Monoclinic Ni2AgSn6 from first principles

This crystal was derived from Au2AgSn6 (C2/m) by replacing Au by Ni.

The geometry is from r2SCAN (VASP, 500 eV cutoff) under symmetry constraints. Values from PBEsol (GPAW) and the machine-learned potential SevenNet-l3i5 follow a separate relaxation.

Computing times, on virtual CPUs of a shared Intel Xeon server
Method | k-points | One run
r2SCAN (VASP) | 8×8×4 | not given
PBEsol (GPAW) | 8×8×4 | 3.5 min on 8 CPUs
SevenNet-l3i5 | n/a | under 1 s on 1 CPU
One run is the wall time to compute the 9-atom cell from scratch, at fixed geometry with those k-points, plus any analysis of its bands, orbitals and charges, which differs between methods.

The properties listed below are for a state with no moment on Ni. The density of states is a broadened average over interpolated bands, and can be 20% or more from the value at the Fermi level itself.

The crystal is monoclinic (C2/m). Its primitive cell in POSCAR format:
Ni2AgSn6
1.0
6.4653 -2.0946 0.2286
6.4653 2.0946 0.2286
-5.9151 0 6.9698
Ag Sn Ni
1 6 2
Direct
0 0 0
0.0256 0.0256 0.6893
0.9744 0.9744 0.3107
0.2598 0.2598 0.3785
0.7402 0.7402 0.6215
0.3258 0.3258 0.9456
0.6742 0.6742 0.0544
0.4238 0.4238 0.7425
0.5762 0.5762 0.2576

At 0 K, SevenNet-l3i5 finds no imaginary vibration in a supercell of 36 atoms. In r2SCAN it is unstable against its elements.

Property | r2SCAN | PBEsol | SevenNet-l3i5
Formation energy (eV/atom) | 0.048 | −0.097 | −0.065
Volume per atom (Å³) | 21.60 | 20.83 | 22.11
Bulk modulus (GPa) | n/a | n/a | 53
Density of states at E_F (states/eV per atom) | 0.43 | 0.42 | n/a

It has no band gap in r2SCAN, and the states at the Fermi level are mainly Ni d and Sn p.